Relaxed structures: Fe3PtPdNi

In Fe3PtPdNi, a fraction x of the Pt atoms was replaced by Co. Every composition used one cell of 12 atoms with 2 of these sites, and the atoms and the lattice relaxed.

Fe3PtPdNi (Pm), spin-polarized, relaxed in PBEsol:
{"group": "Pm", "cell": {"a": 3.7, "b": 3.686, "c": 5.802, "beta": 108.57}, "sites": [["Fe", "1a", 0.0003, 0, 0.0004], ["Fe", "1a", 0.3393, 0, 0.6786], ["Fe", "1a", 0.6603, 0, 0.3205], ["Ni", "1b", 0.4997, 0.5, 0.9995], ["Pd", "1b", 0.8381, 0.5, 0.6761], ["Pt", "1b", 0.1624, 0.5, 0.3249]]}
